Relaxed structures: Li10SiP2S12

In Li10SiP2S12, every Si atom was replaced by Ge or Sn. Each began in the structure of Li10SiP2S12, and the atoms and the lattice relaxed within its symmetry.

Li10SiP2S12 (P42mc), unstable to distortion according to a learned potential, relaxed in HSE06:
{"group": "P4_2mc", "cell": {"a": 8.747, "c": 12.538}, "sites": [["Li", "2a", 0, 0, 0.4359], ["Li", "2b", 0.5, 0.5, 0.0497], ["Li", "8f", 0.2359, 0.2719, 0.2982], ["Li", "8f", 0.2568, 0.278, 0.0403], ["P", "2a", 0, 0, 0.1825], ["P", "2c", 0, 0.5, 0.5002], ["S", "4d", 0, 0.1917, 0.774], ["S", "4d", 0, 0.1942, 0.0899], ["S", "4d", 0, 0.3064, 0.4085], ["S", "4e", 0.1892, 0.5, 0.5944], ["S", "4e", 0.2994, 0.5, 0.9008], ["S", "4e", 0.3017, 0.5, 0.2036], ["Si", "2b", 0.5, 0.5, 0.3022]]}

Li10SiP2S12 (P42mc), unstable to distortion according to a learned potential, relaxed in PBEsol:
{"group": "P4_2mc", "cell": {"a": 8.677, "c": 12.352}, "sites": [["Li", "2a", 0, 0, 0.444], ["Li", "2b", 0.5, 0.5, 0.0462], ["Li", "8f", 0.2334, 0.2728, 0.292], ["Li", "8f", 0.257, 0.272, 0.0333], ["P", "2a", 0, 0, 0.1909], ["P", "2c", 0, 0.5, 0.5062], ["S", "4d", 0, 0.1949, 0.7834], ["S", "4d", 0, 0.1984, 0.0986], ["S", "4d", 0, 0.3038, 0.4119], ["S", "4e", 0.1919, 0.5, 0.6012], ["S", "4e", 0.297, 0.5, 0.8978], ["S", "4e", 0.2992, 0.5, 0.1976], ["Si", "2b", 0.5, 0.5, 0.2979]]}

Li10SiP2S12 (P42mc), unstable to distortion according to a learned potential, relaxed in r2SCAN:
{"group": "P4_2mc", "cell": {"a": 8.752, "c": 12.542}, "sites": [["Li", "2a", 0, 0, 0.4372], ["Li", "2b", 0.5, 0.5, 0.05], ["Li", "8f", 0.2356, 0.272, 0.2971], ["Li", "8f", 0.2566, 0.2763, 0.0381], ["P", "2a", 0, 0, 0.1839], ["P", "2c", 0, 0.5, 0.502], ["S", "4d", 0, 0.1925, 0.775], ["S", "4d", 0, 0.1953, 0.0916], ["S", "4d", 0, 0.3061, 0.4096], ["S", "4e", 0.1894, 0.5, 0.596], ["S", "4e", 0.2989, 0.5, 0.9004], ["S", "4e", 0.3013, 0.5, 0.2032], ["Si", "2b", 0.5, 0.5, 0.3017]]}

Li10GeP2S12 (P42mc), relaxed in HSE06:
{"group": "P4_2mc", "cell": {"a": 8.763, "c": 12.605}, "sites": [["Ge", "2b", 0.5, 0.5, 0.3014], ["Li", "2a", 0, 0, 0.435], ["Li", "2b", 0.5, 0.5, 0.0478], ["Li", "8f", 0.2331, 0.2714, 0.2991], ["Li", "8f", 0.256, 0.282, 0.0441], ["P", "2a", 0, 0, 0.1812], ["P", "2c", 0, 0.5, 0.4991], ["S", "4d", 0, 0.1911, 0.7725], ["S", "4d", 0, 0.1933, 0.0886], ["S", "4d", 0, 0.3066, 0.4081], ["S", "4e", 0.1892, 0.5, 0.5928], ["S", "4e", 0.2919, 0.5, 0.9031], ["S", "4e", 0.2936, 0.5, 0.1997]]}

Li10GeP2S12 (P42mc), relaxed in PBEsol:
{"group": "P4_2mc", "cell": {"a": 8.691, "c": 12.419}, "sites": [["Ge", "2b", 0.5, 0.5, 0.2972], ["Li", "2a", 0, 0, 0.4433], ["Li", "2b", 0.5, 0.5, 0.0453], ["Li", "8f", 0.2297, 0.2729, 0.2922], ["Li", "8f", 0.2566, 0.2743, 0.0353], ["P", "2a", 0, 0, 0.1901], ["P", "2c", 0, 0.5, 0.506], ["S", "4d", 0, 0.1943, 0.7823], ["S", "4d", 0, 0.1977, 0.0979], ["S", "4d", 0, 0.3039, 0.4125], ["S", "4e", 0.1919, 0.5, 0.6004], ["S", "4e", 0.2895, 0.5, 0.9006], ["S", "4e", 0.2909, 0.5, 0.1939]]}

Li10GeP2S12 (P42mc), relaxed in r2SCAN:
{"group": "P4_2mc", "cell": {"a": 8.766, "c": 12.598}, "sites": [["Ge", "2b", 0.5, 0.5, 0.3006], ["Li", "2a", 0, 0, 0.4357], ["Li", "2b", 0.5, 0.5, 0.0479], ["Li", "8f", 0.2332, 0.2714, 0.2984], ["Li", "8f", 0.2559, 0.2811, 0.0427], ["P", "2a", 0, 0, 0.1821], ["P", "2c", 0, 0.5, 0.5007], ["S", "4d", 0, 0.1921, 0.773], ["S", "4d", 0, 0.1943, 0.0896], ["S", "4d", 0, 0.3063, 0.4091], ["S", "4e", 0.1895, 0.5, 0.5945], ["S", "4e", 0.2914, 0.5, 0.9025], ["S", "4e", 0.293, 0.5, 0.1992]]}

Li10SnP2S12 (P42mc), unstable to distortion according to a learned potential, relaxed in HSE06:
{"group": "P4_2mc", "cell": {"a": 8.802, "c": 12.81}, "sites": [["Li", "2a", 0, 0, 0.4362], ["Li", "2b", 0.5, 0.5, 0.0476], ["Li", "8f", 0.2222, 0.2712, 0.2965], ["Li", "8f", 0.2539, 0.2859, 0.0456], ["P", "2a", 0, 0, 0.1812], ["P", "2c", 0, 0.5, 0.4987], ["S", "4d", 0, 0.1896, 0.772], ["S", "4d", 0, 0.1916, 0.0895], ["S", "4d", 0, 0.3068, 0.4096], ["S", "4e", 0.1894, 0.5, 0.5901], ["S", "4e", 0.2784, 0.5, 0.9102], ["S", "4e", 0.2798, 0.5, 0.1947], ["Sn", "2b", 0.5, 0.5, 0.3029]]}

Li10SnP2S12 (P42mc), unstable to distortion according to a learned potential, relaxed in PBEsol:
{"group": "P4_2mc", "cell": {"a": 8.728, "c": 12.607}, "sites": [["Li", "2a", 0, 0, 0.4446], ["Li", "2b", 0.5, 0.5, 0.0454], ["Li", "8f", 0.2153, 0.274, 0.2878], ["Li", "8f", 0.2548, 0.2775, 0.0363], ["P", "2a", 0, 0, 0.1915], ["P", "2c", 0, 0.5, 0.5062], ["S", "4d", 0, 0.193, 0.783], ["S", "4d", 0, 0.1963, 0.1003], ["S", "4d", 0, 0.3038, 0.4146], ["S", "4e", 0.192, 0.5, 0.5985], ["S", "4e", 0.2757, 0.5, 0.9078], ["S", "4e", 0.2772, 0.5, 0.1881], ["Sn", "2b", 0.5, 0.5, 0.2988]]}

Li10SnP2S12 (P42mc), unstable to distortion according to a learned potential, relaxed in r2SCAN:
{"group": "P4_2mc", "cell": {"a": 8.804, "c": 12.803}, "sites": [["Li", "2a", 0, 0, 0.4364], ["Li", "2b", 0.5, 0.5, 0.0473], ["Li", "8f", 0.2232, 0.2711, 0.2966], ["Li", "8f", 0.2534, 0.2855, 0.0451], ["P", "2a", 0, 0, 0.1816], ["P", "2c", 0, 0.5, 0.5], ["S", "4d", 0, 0.1906, 0.7721], ["S", "4d", 0, 0.1924, 0.09], ["S", "4d", 0, 0.3065, 0.4103], ["S", "4e", 0.1898, 0.5, 0.5917], ["S", "4e", 0.2773, 0.5, 0.909], ["S", "4e", 0.2784, 0.5, 0.1938], ["Sn", "2b", 0.5, 0.5, 0.3016]]}
